Computed properties of MoRu2IrAl2 (I4mm)

MoRu2IrAl2 was modelled from MoIr3Al2 (P4/mmm) by replacing 66.7% of the Ir by Ru in an ordered pattern.

Method
Structure relaxed by r2SCAN in a DFT program. Relaxed separately: the hybrid HSE06 and PBEsol.

Computing times, on virtual CPUs of a shared AMD EPYC server
Method | k-points | One run
r2SCAN | 8×8×8 | 1.9 min on 1 CPU
PBEsol | 8×8×8 | 80 s on 1 CPU
r2SCAN+SOC | 8×8×8 | 2.1 min on 2 CPUs
HSE06 | 8×8×8 | 60 s on 16 CPUs
HSE12s | 8×8×8 | 1.7 min on 16 CPUs
One run is the wall time to compute the 12-atom cell from scratch, at fixed geometry with those k-points, plus any analysis of its bands, orbitals and charges, which differs between methods.

HSE06 tends to make a metal's bands too wide and its moments too large, so a GGA is often nearer to measurement. The density of states is a broadened average over interpolated bands, and can be 20% or more from the value at the Fermi level itself.

Structure
The crystal is tetragonal (I4mm). Its primitive cell in fractional coordinates:
a, b, c = 4.187, 4.187, 9.85 Å; α, β, γ = 102.27°, 102.27°, 90°
Al 0.1708 0.1708 0.3415
Al 0.6708 0.6708 0.3415
Al 0.3283 0.3283 0.6565
Al 0.8283 0.8283 0.6565
Mo 0.0017 0.0017 0.0033
Mo 0.5017 0.5017 0.0033
Ru 0.2494 0.7494 0.4987
Ru 0.0887 0.5887 0.1775
Ru 0.5896 0.0896 0.1793
Ru 0.9117 0.4117 0.8234
Ir 0.75 0.25 0.5001
Ir 0.4091 0.9091 0.8183

Properties
Property | Method and value
Formation energy (eV/atom) | r2SCAN gives −0.627, HSE06 gives −0.720, PBEsol gives −0.554
Volume per atom (Å³) | r2SCAN gives 13.72, HSE06 gives 13.54, PBEsol gives 13.60
Bulk modulus (GPa) | PBEsol gives 258
Density of states within 0.4 eV of E_F (states/eV per atom) | r2SCAN gives 0.44, HSE06 gives 0.33, PBEsol gives 0.47
Shear modulus (GPa) | PBEsol gives 134
Debye temperature from elasticity (K) | PBEsol gives 484

It has no band gap in r2SCAN, and the states at the Fermi level are mainly Mo d and Ru d. It has none in HSE06 or HSE12s either.

Stability
At 0 K, r2SCAN finds no imaginary vibration at the zone centre, though the machine-learned potential PET-OMAD-S finds it unstable, with imaginary vibration in a supercell of 48 atoms (down to 92i cm⁻¹).